YZnIn5 (P4/mmm)

YZnIn5 was modelled from YCuIn5 (P4/mmm) by replacing Cu by Zn.

The geometry is from r2SCAN (500 eV cutoff) under symmetry constraints. Values from the hybrid HSE06 and PBEsol follow a separate relaxation.

Computing times, on virtual CPUs of a shared AMD EPYC server
Method | k-points | One run
r2SCAN | 8×8×5 | 49 s on 1 CPU
PBEsol | 8×8×5 | 33 s on 1 CPU
r2SCAN+SOC | 8×8×5 | 62 s on 2 CPUs
HSE06 | 7×7×4 | 49 s on 4 CPUs
One run is the wall time to compute the 7-atom cell from scratch, at fixed geometry with those k-points, plus any analysis of its bands, orbitals and charges, which differs between methods.

The resistivity is only the part that phonons cause in a perfect, ordered crystal, by the Boltzmann equation with harmonic phonons and no thermal expansion. In tests, half of 74 compounds measured 1.1 to 2 times r2SCAN's value, or 1.2 to 2.1 times PBEsol's, in part from their defects. A quarter measured more, carbides often several times as much, and a few about a third less than was computed. The mean over directions is the inverse of the mean conductivity, and is near a polycrystal's value. HSE06 tends to make a metal's bands too wide and its moments too large, so a GGA is often nearer to measurement. The density of states is a broadened average over interpolated bands, and can be 20% or more from the value at the Fermi level itself.

Property | r2SCAN | HSE06 | PBEsol
Formation energy (eV/atom) | −0.256 | −0.238 | −0.213
Volume per atom (Å³) | 24.28 | 24.60 | 23.62
Resistivity from phonons at 300 K (mean over directions), in μΩ cm | 22.0 | n/a | 20.1
Bulk modulus (GPa) | n/a | n/a | 57
Density of states at E_F (states/eV per atom) | 0.39 | 0.33 | 0.40

It has no band gap in r2SCAN, and the states at the Fermi level are mainly In p, In s and Y d. It has none in HSE06 either.

At 0 K, r2SCAN finds no imaginary vibration in a supercell of 126 atoms, though the machine-learned potential PET-OMAD-S finds it unstable, with imaginary vibration in a supercell of 56 atoms (down to 80i cm⁻¹).

The crystal is tetragonal (P4/mmm). Its primitive cell in extended XYZ format, in Å:
7
Lattice="4.7021 0 0 0 4.7021 0 0 0 7.6867" pbc="T T T"
Zn 0 0 3.843
Y 0 0 0
In 2.351 2.351 0
In 0 2.351 2.276
In 0 2.351 5.41
In 2.351 0 2.276
In 2.351 0 5.41